K2CaCdSb2 (P-4m2)

The starting structure is a calculated one from the Open Quantum Materials Database.

Method
VASP relaxed the cell in r2SCAN, with PBE PAW potentials (K_sv, Ca_sv, Cd, Sb), a 450 eV cutoff, Gaussian smearing of 0.02 eV. That geometry also served for the hybrid HSE06 (VASP).

Computing times, on virtual CPUs of a shared Intel Xeon server
Method | k-points | One run
r2SCAN (VASP) | 6×6×3 | 2.1 min on 1 CPU
r2SCAN+rVV10 (VASP) | 6×6×3 | 3.4 min on 1 CPU
SCAN+rVV10 (VASP) | 6×6×3 | 2.9 min on 1 CPU
HSE06 (VASP) | 3×3×2 | 3.3 min on 1 CPU
HSEsol (VASP) | 3×3×2 | 3.2 min on 1 CPU
One run is the wall time to compute the 6-atom cell from scratch, at fixed geometry with those k-points, plus any analysis of its bands, orbitals and charges, which differs between methods.

Spin-orbit coupling is left out of the properties listed below, though the crystal holds Sb. For the thermal conductivity, force constants were fitted to randomly displaced supercells, with k-meshes of their own, for the phonons' Boltzmann equation with three-phonon, four-phonon and isotope scattering. The crystal is perfect, ordered and at its 0 K volume, and conduction and scattering by electrons are left out. With r2SCAN or PBEsol, half of about 90 measured crystals came within a fifth and nine in ten within a factor of 2, not counting the softest and most anharmonic, for which no value is given. Heat that tunnels between modes is added, by Wigner's formula. Where no program gave Born charges under r2SCAN, PBEsol's were used, which in eleven tests changed a value by up to 4%. A random alloy can conduct several times less than an ordered one, and tens of times less if its masses differ widely. A learned potential lacks long-range dipole forces, and is typically 10 to 25% from DFT.

Structure
The crystal is tetragonal (P-4m2). Its primitive cell in POSCAR format:
K2CaCdSb2
1.0
4.9896 0 0
0 4.9896 0
0 0 8.3947
K Ca Cd Sb
2 1 1 2
Direct
0 0.5 0.3538
0.5 0 0.6462
0 0 0
0.5 0.5 0
0 0.5 0.7879
0.5 0 0.2121

Properties
Method | Band gap (eV) | Formation energy (eV/atom) | Volume per atom (Å³) | Mean lattice thermal conductivity at 300 K (W/(m K))
r2SCAN | 1.10 | −0.791 | 34.83 | 1.53
HSE06 | 1.33 | n/a | n/a | n/a

In r2SCAN the gap is direct; the valence edge is mainly Sb p; the conduction edge is mainly Cd s and Sb s. All-electron LDA in the program FLEUR disagrees on the band gap, giving 0.58 eV. PBEsol+D3(BJ) in the program GPAW disagrees on the band gap, giving 0.68 eV.

Stability
At 0 K, r2SCAN finds no imaginary vibration at the zone centre.